Relaxed structures: BN

Biaxial strain was applied to BN in the (10-10) plane. Positive strain is tensile. The atoms and the rest of the lattice relaxed, so that the only stress is the imposed one.

BN (P63mc), -2% biaxial strain in the (10-10) plane, relaxed in PBEsol (VASP):
{"group": "Cmc2_1", "cell": {"a": 2.492, "b": 4.423, "c": 4.121}, "sites": [["B", "4a", 0, 0.3334, 0.5002], ["N", "4a", 0, 0.3346, 0.8748]]}

BN (P63mc), -1% biaxial strain in the (10-10) plane, relaxed in PBEsol (VASP):
{"group": "Cmc2_1", "cell": {"a": 2.517, "b": 4.413, "c": 4.163}, "sites": [["B", "4a", 0, 0.3333, 0.5002], ["N", "4a", 0, 0.3339, 0.8748]]}

BN (P63mc), +1% biaxial strain in the (10-10) plane, relaxed in PBEsol (VASP):
{"group": "Cmc2_1", "cell": {"a": 2.568, "b": 4.394, "c": 4.247}, "sites": [["B", "4a", 0, 0.3334, 0.9998], ["N", "4a", 0, 0.3328, 0.6252]]}

BN (P63mc), +2% biaxial strain in the (10-10) plane, relaxed in PBEsol (VASP):
{"group": "Cmc2_1", "cell": {"a": 2.593, "b": 4.386, "c": 4.289}, "sites": [["B", "4a", 0, 0.3335, 0.5001], ["N", "4a", 0, 0.3323, 0.8749]]}

BN (P63mc), +2% biaxial strain in the (10-10) plane, relaxed in revPBE+D3(BJ) (CP2K):
{"group": "Cmc2_1", "cell": {"a": 2.583, "b": 4.371, "c": 4.272}, "sites": [["B", "4a", 0, 0.3335, 0.9999], ["N", "4a", 0, 0.3323, 0.6251]]}

BN (P63mc), +2% biaxial strain in the (10-10) plane, other dimensions held, relaxed in PBEsol (VASP):
{"group": "Cmc2_1", "cell": {"a": 2.593, "b": 4.404, "c": 4.289}, "sites": [["B", "4a", 0, 0.3335, 0.5001], ["N", "4a", 0, 0.3325, 0.8749]]}
